Relaxed structures: Ag3SbS2Te2

In Ag3SbS2Te2, every Sb atom was replaced by P, As or Bi. Each began in the structure of Ag3SbS2Te2, and the atoms and the lattice relaxed within its symmetry.

Ag3SbS2Te2 (C2), relaxed in HISS:
{"group": "C2", "cell": {"a": 13.394, "b": 6.122, "c": 6.152, "beta": 115.68}, "sites": [["Ag", "2a", 0, 0.0058, 0], ["Ag", "4c", 0.2484, 0.5058, 0.3041], ["S", "4c", 0.1121, 0.7556, 0.3748], ["Sb", "2b", 0, 0.5411, 0.5], ["Te", "4c", 0.1343, 0.2804, 0.8668]]}

Ag3PS2Te2 (C2), relaxed in PBEsol:
{"group": "C2", "cell": {"a": 12.157, "b": 5.737, "c": 6.118, "beta": 118.23}, "sites": [["Ag", "2a", 0, 0.0934, 0], ["Ag", "4c", 0.2139, 0.4341, 0.2868], ["P", "2b", 0, 0.5705, 0.5], ["S", "4c", 0.0985, 0.76, 0.3593], ["Te", "4c", 0.1498, 0.2892, 0.8233]]}

Ag3PS2Te2 (C2), relaxed in HISS:
{"group": "C2", "cell": {"a": 12.632, "b": 6.011, "c": 6.036, "beta": 116.53}, "sites": [["Ag", "2a", 0, 0.0493, 0], ["Ag", "4c", 0.2437, 0.4768, 0.3089], ["P", "2b", 0, 0.5516, 0.5], ["S", "4c", 0.0966, 0.735, 0.3698], ["Te", "4c", 0.1358, 0.303, 0.8293]]}

Ag3AsS2Te2 (C2), relaxed in PBEsol:
{"group": "C2", "cell": {"a": 12.408, "b": 5.662, "c": 6.289, "beta": 118.88}, "sites": [["Ag", "2a", 0, 0.0854, 0], ["Ag", "4c", 0.2056, 0.4349, 0.2776], ["As", "2b", 0, 0.5722, 0.5], ["S", "4c", 0.1078, 0.7787, 0.3605], ["Te", "4c", 0.1544, 0.2729, 0.8382]]}

Ag3AsS2Te2 (C2), relaxed in HISS:
{"group": "C2", "cell": {"a": 12.913, "b": 6.032, "c": 6.103, "beta": 116.27}, "sites": [["Ag", "2a", 0, 0.034, 0], ["Ag", "4c", 0.2449, 0.4855, 0.3102], ["As", "2b", 0, 0.5476, 0.5], ["S", "4c", 0.1031, 0.7448, 0.3692], ["Te", "4c", 0.1371, 0.294, 0.8444]]}

Ag3BiS2Te2 (C2), relaxed in HISS:
{"group": "C2", "cell": {"a": 13.531, "b": 6.113, "c": 6.245, "beta": 115.88}, "sites": [["Ag", "2a", 0, 0.0069, 0], ["Ag", "4c", 0.2465, 0.5044, 0.3042], ["Bi", "2b", 0, 0.5408, 0.5], ["S", "4c", 0.1162, 0.7661, 0.3692], ["Te", "4c", 0.1392, 0.2708, 0.8777]]}

Ag3AsS2Te2 (C2), held on the lattice of Ag3SbS2Te2, relaxed in r2SCAN:
{"group": "C2", "cell": {"a": 13.395, "b": 6.068, "c": 6.152, "beta": 115.67}, "sites": [["Ag", "2a", 0, 0.0214, 0], ["Ag", "4c", 0.2446, 0.4941, 0.3034], ["As", "2b", 0, 0.5491, 0.5], ["S", "4c", 0.1063, 0.7486, 0.3755], ["Te", "4c", 0.1341, 0.2873, 0.8507]]}

Ag3AsS2Te2 (C2), held on the lattice of Ag3SbS2Te2, relaxed in PBEsol:
{"group": "C2", "cell": {"a": 13.173, "b": 5.934, "c": 6.139, "beta": 116.07}, "sites": [["Ag", "2a", 0, 0.0178, 0], ["Ag", "4c", 0.2431, 0.4931, 0.3025], ["As", "2b", 0, 0.5515, 0.5], ["S", "4c", 0.1097, 0.7562, 0.3724], ["Te", "4c", 0.1368, 0.2813, 0.8568]]}

Ag3AsS2Te2 (C2), held on the lattice of Ag3SbS2Te2, relaxed in HISS:
{"group": "C2", "cell": {"a": 13.392, "b": 6.122, "c": 6.151, "beta": 115.69}, "sites": [["Ag", "2a", 0, 0.0093, 0], ["Ag", "4c", 0.2472, 0.5042, 0.2995], ["As", "2b", 0, 0.5436, 0.5], ["S", "4c", 0.1053, 0.7412, 0.3843], ["Te", "4c", 0.1292, 0.2934, 0.8473]]}
